Crystal record: BaSrAu2P2 (Pmm2)

This crystal was modelled from SrAuP (I-4m2) by making a 2 + 2 superlattice of Sr and Ba (001) planes (on the ordered crystal's own axes).

Method
We optimised the atoms and lattice with plane-wave r2SCAN in our DFT code, keeping the symmetry. We then ran the hybrid HSE06 (our DFT code) on the result. For comparison we relaxed it with PBEsol (our DFT code) and the machine-learned potential SevenNet-l3i5.

Computing times, on virtual CPUs of a shared Intel Xeon server
Method | k-points | One run
r2SCAN (our DFT code) | 7×7×2 | 2.9 min on 2 CPUs
r2SCAN (GPAW) | 7×7×2 | not given
PBEsol (our DFT code) | 7×7×2 | 2.4 min on 2 CPUs
r2SCAN+SOC (our DFT code) | 7×7×2 | 7.4 min on 2 CPUs
HSE06 (our DFT code) | 7×7×2 | 2.9 min on 6 CPUs
HSE12s (our DFT code) | 7×7×2 | 3.8 min on 6 CPUs
SevenNet-l3i5 | n/a | under 1 s on 1 CPU
One run is the wall time to compute the 12-atom cell from scratch, at fixed geometry with those k-points, plus any analysis of its bands, orbitals and charges, which differs between methods.

The formation energy's elemental references include orthorhombic P. HSE06 tends to make a metal's bands too wide and its moments too large, so a GGA is often nearer to measurement. The density of states is a broadened average over interpolated bands, and can be 20% or more from the value at the Fermi level itself.

Structure
The crystal is orthorhombic (Pmm2). Its primitive cell in extended XYZ format, in Å:
12
Lattice="4.4191 0 0 0 4.4217 0 0 0 15.0955" pbc="T T T"
P 2.21 0 2.652
P 0 2.211 10.127
P 2.21 0 4.999
P 0 2.211 12.432
Ba 0 0 15.081
Ba 0 2.211 3.799
Sr 2.21 2.211 7.569
Sr 2.21 0 11.288
Au 0 0 6.257
Au 2.21 2.211 13.665
Au 2.21 2.211 1.308
Au 0 0 8.944

Properties
Property | Method and value
Formation energy (eV/atom) | r2SCAN gives −0.951, PBEsol gives −0.859, SevenNet-l3i5 gives −0.857
Volume per atom (Å³) | r2SCAN gives 24.58, PBEsol gives 23.71, SevenNet-l3i5 gives 25.32
Bulk modulus (GPa) | SevenNet-l3i5 gives 53
Density of states within 0.4 eV of E_F (states/eV per atom) | r2SCAN gives 0.20, HSE06 gives 0.12, PBEsol gives 0.26

It has no band gap in r2SCAN. It has none in HSE06 or HSE12s either.

Stability
At 0 K, SevenNet-l3i5 finds no imaginary vibration in a supercell of 48 atoms.